Relaxed structures: HfZrTiN3

One point defect at a time was put into HfZrTiN3: N vacancy (site 3 of 3); Ti vacancy; Zr-on-Hf antisite. The perfect cell has 30 atoms. Its lattice was held, and the atoms relaxed.

A neutral N vacancy (site 3 of 3) in HfZrTiN3 (Imm2), 30-atom cell, relaxed in PBEsol:
29
Lattice="4.7036 2.2221 -4.6993 4.7036 2.2221 4.6993 6.2715 -4.4443 0" pbc="T T T"
N 4.704 2.222 -4.642
N 6.283 0.019 -3.166
N 9.396 -0.019 -3.166
Ti 9.434 -2.219 -3.126
Ti 6.245 2.219 -3.126
N 7.842 -2.227 -1.601
Zr 4.689 -0.001 -1.587
Zr 10.99 0.001 -1.587
N 4.704 2.222 -1.587
N 7.837 2.227 -1.601
Zr 7.839 0 -1.547
Hf 6.282 -2.221 0.01
Hf 9.38 -2.222 -0.023
Hf 6.299 2.222 -0.023
Hf 9.397 2.221 0.01
N 3.135 0.004 0.079
N 6.251 0.004 0.077
N 9.428 -0.004 0.077
N 12.543 -0.004 0.079
N 7.848 -2.231 1.527
N 7.831 2.231 1.527
Ti 4.718 -0.109 1.566
Ti 7.839 0 1.573
Ti 10.961 0.109 1.566
Zr 9.375 -2.219 3.146
N 6.252 0.001 3.095
N 9.427 -0.001 3.095
Zr 6.304 2.219 3.146
Hf 7.839 0 4.681

A neutral Ti vacancy in HfZrTiN3 (Imm2), 30-atom cell, relaxed in PBEsol:
29
Lattice="4.7036 2.2221 -4.6993 4.7036 2.2221 4.6993 6.2715 -4.4443 0" pbc="T T T"
N 4.71 2.224 -4.636
N 9.408 -0.018 -3.166
N 6.23 0.151 -3.165
Ti 9.357 -2.161 -3.134
Ti 6.291 2.321 -3.138
Zr 4.699 -0.025 -1.598
Zr 7.786 -0.039 -1.624
N 4.71 2.215 -1.591
N 7.839 2.222 -1.6
N 7.917 -2.23 -1.525
Zr 10.975 0 -1.544
Hf 6.272 -2.222 -0.037
N 9.334 0.007 -0.002
N 12.616 -0.007 -0.002
Hf 9.406 2.193 0.029
Hf 6.273 2.251 0.029
Hf 9.46 -2.173 0.055
N 3.136 0 0.066
N 6.265 -0.002 0.064
Hf 12.49 2.173 0.055
N 7.839 -2.204 1.533
N 4.746 2.071 1.535
N 7.839 2.222 1.532
Ti 4.684 -0.099 1.561
Ti 7.89 -0.062 1.565
Zr 9.461 -2.183 3.075
N 6.265 0.008 3.108
Zr 6.276 2.247 3.102
N 9.33 0.008 3.174

A neutral Zr-on-Hf antisite in HfZrTiN3 (Imm2), 30-atom cell, relaxed in PBEsol:
30
Lattice="4.7036 2.2221 -4.6993 4.7036 2.2221 4.6993 6.2715 -4.4443 0" pbc="T T T"
Hf 7.843 -0.001 -4.689
N 4.708 2.197 -4.627
N 6.271 0.003 -3.172
N 9.387 0.003 -3.153
Ti 9.415 -2.205 -3.131
Ti 6.263 2.232 -3.129
N 7.864 -2.224 -1.617
Zr 4.706 -0.002 -1.586
Zr 7.829 -0.004 -1.581
Zr 10.975 0 -1.597
N 4.704 2.221 -1.592
N 7.839 2.222 -1.597
Zr 6.272 -2.222 0.006
Hf 9.404 -2.221 0.01
Hf 6.272 2.23 0.012
Hf 9.407 2.214 0.012
N 3.136 0 0.07
N 6.267 0.025 0.072
N 9.41 -0.002 0.067
N 12.54 0.002 0.067
N 7.859 -2.225 1.547
N 4.704 2.22 1.527
N 7.839 2.222 1.532
Ti 4.712 -0.01 1.57
Ti 7.831 -0.018 1.569
Ti 10.975 0 1.59
Zr 9.418 -2.218 3.118
N 6.271 0.001 3.107
N 9.382 0.002 3.082
Zr 6.269 2.224 3.114
